Computed properties of ScSeF (P63/mmc)

This crystal was built from YSeF (P63/mmc) by replacing Y by Sc.

Method
r2SCAN: meta-GGA DFT (VASP), gave the structure
G0W0@r2SCAN: many-body GW (VASP), at the r2SCAN geometry

Computing times, on virtual CPUs of a shared AMD EPYC server
Method | k-points | One run
r2SCAN (VASP) | 7×7×3 | not given
SCAN (GPAW) | 7×7×3 | 3.7 min on 2 CPUs
TASK (VASP) | 7×7×3 | not given
HSE06 (VASP) | 4×4×2 | not given
DD-r2SCANH (VASP) | 4×4×2 | not given
G0W0@r2SCAN (VASP) | 5×5×2 | not given
QSGW (VASP) | 3×3×1 | not given
RPA@r2SCAN (VASP) | n/a | not given
One run is the wall time to compute the 6-atom cell from scratch, at fixed geometry with those k-points, plus any analysis of its bands, orbitals and charges, which differs between methods. One run of DD-r2SCANH (VASP) leaves out the run for its permittivity. The RPA's time for a cell covers about twenty starts of its program, on the primitive cell and several k-meshes, which count as one run.

The G0W0@r2SCAN gap is rough, as its basis and k-mesh aren't fully converged. For the thermal conductivity, force constants were fitted to randomly displaced supercells, with k-meshes of their own, for the phonons' Boltzmann equation with three-phonon, four-phonon and isotope scattering. The crystal is perfect, ordered and at its 0 K volume, and conduction and scattering by electrons are left out. With r2SCAN or PBEsol, half of about 90 measured crystals came within a fifth and nine in ten within a factor of 2, not counting the softest and most anharmonic, for which no value is given. Heat that tunnels between modes is added, by Wigner's formula. Where no program gave Born charges under r2SCAN, PBEsol's were used, which in eleven tests changed a value by up to 4%. Where vibrations are sensitive to thermal motion, as here, PBEsol has typically come out a sixth too low.

Properties
Band gap (eV): r2SCAN gives 1.41, G0W0@r2SCAN gives 2.36
Formation energy (eV/atom): r2SCAN gives −2.772
Volume per atom (Å³): r2SCAN gives 15.93
Mean lattice thermal conductivity at 300 K (W/(m K)): r2SCAN gives 2.01

In r2SCAN the gap is direct; the valence edge is mainly Se p; the conduction edge is mainly Sc d. QSGW tends to overestimate gaps. The self-consistent QSGW in the program VASP gives a band gap of 2.59 eV.

Stability
At 0 K, r2SCAN finds no imaginary vibration at the zone centre, though the machine-learned potential PET-MAD-S 1.6 finds it unstable, with imaginary vibration at the zone centre (down to 35i cm⁻¹). The RPA's numerical error is about 5 meV per atom in a crystal with a clear gap and 15 in one without, or at times three times that, so it doesn't resolve smaller differences. In RPA@r2SCAN (VASP), at the r2SCAN geometry, this crystal's formation energy from the elements is −2.680 eV/atom.

Structure
{"space_group": "P63/mmc (No. 194)", "abc_angstrom": [3.76, 3.76, 7.806], "angles": [90, 90, 120], "sites": [["F", "2d", 0.6667, 0.3333, 0.25], ["Se", "2a", 0, 0, 0], ["Sc", "2c", 0.3333, 0.6667, 0.25]]}